Relaxed structures: CuO2

Hydrostatic pressure was applied to CuO2. The atoms and the lattice relaxed at each pressure.

CuO2 (Cmcm), at 5 GPa, relaxed in r2SCAN+D3(BJ) (VASP):
{"group": "Cmcm", "cell": {"a": 2.85, "b": 9.418, "c": 3.931}, "sites": [["Cu", "4c", 0, 0.1563, 0.25], ["O", "4c", 0, 0.2069, 0.75], ["O", "4c", 0, 0.4764, 0.75]]}

CuO2 (Cmcm), at 5 GPa, relaxed in PBE+D3(BJ) (VASP):
{"group": "Cmcm", "cell": {"a": 2.94, "b": 9.717, "c": 3.807}, "sites": [["Cu", "4c", 0, 0.1563, 0.25], ["O", "4c", 0, 0.2056, 0.75], ["O", "4c", 0, 0.4743, 0.75]]}

CuO2 (Cmcm), at 5 GPa, relaxed in LDA (SIESTA):
{"group": "Cmcm", "cell": {"a": 2.89, "b": 9.33, "c": 3.775}, "sites": [["Cu", "4c", 0, 0.1551, 0.25], ["O", "4c", 0, 0.2031, 0.75], ["O", "4c", 0, 0.4791, 0.75]]}

CuO2 (Cmcm), at 10 GPa, relaxed in r2SCAN+D3(BJ) (VASP):
{"group": "Cmcm", "cell": {"a": 2.84, "b": 9.283, "c": 3.894}, "sites": [["Cu", "4c", 0, 0.1562, 0.25], ["O", "4c", 0, 0.2049, 0.75], ["O", "4c", 0, 0.4781, 0.75]]}

CuO2 (Cmcm), at 10 GPa, relaxed in PBE+D3(BJ) (VASP):
{"group": "Cmcm", "cell": {"a": 2.897, "b": 9.428, "c": 3.855}, "sites": [["Cu", "4c", 0, 0.1561, 0.25], ["O", "4c", 0, 0.2041, 0.75], ["O", "4c", 0, 0.4771, 0.75]]}

CuO2 (Cmcm), at 10 GPa, relaxed in LDA (SIESTA):
{"group": "Cmcm", "cell": {"a": 2.864, "b": 9.103, "c": 3.796}, "sites": [["Cu", "4c", 0, 0.155, 0.25], ["O", "4c", 0, 0.2013, 0.75], ["O", "4c", 0, 0.4815, 0.75]]}

CuO2 (Cmcm), at 20 GPa, relaxed in r2SCAN+D3(BJ) (VASP) (doubtful):
{"group": "Cmcm", "cell": {"a": 2.817, "b": 9.044, "c": 3.849}, "sites": [["Cu", "4c", 0, 0.1557, 0.25], ["O", "4c", 0, 0.2022, 0.75], ["O", "4c", 0, 0.481, 0.75]]}

CuO2 (Cmcm), at 20 GPa, relaxed in PBE+D3(BJ) (VASP):
{"group": "Cmcm", "cell": {"a": 2.857, "b": 9.095, "c": 3.849}, "sites": [["Cu", "4c", 0, 0.1557, 0.25], ["O", "4c", 0, 0.2012, 0.75], ["O", "4c", 0, 0.481, 0.75]]}

CuO2 (Cmcm), at 20 GPa, relaxed in LDA (SIESTA):
{"group": "Cmcm", "cell": {"a": 2.834, "b": 8.787, "c": 3.8}, "sites": [["Cu", "4c", 0, 0.1546, 0.25], ["O", "4c", 0, 0.1988, 0.75], ["O", "4c", 0, 0.4851, 0.75]]}
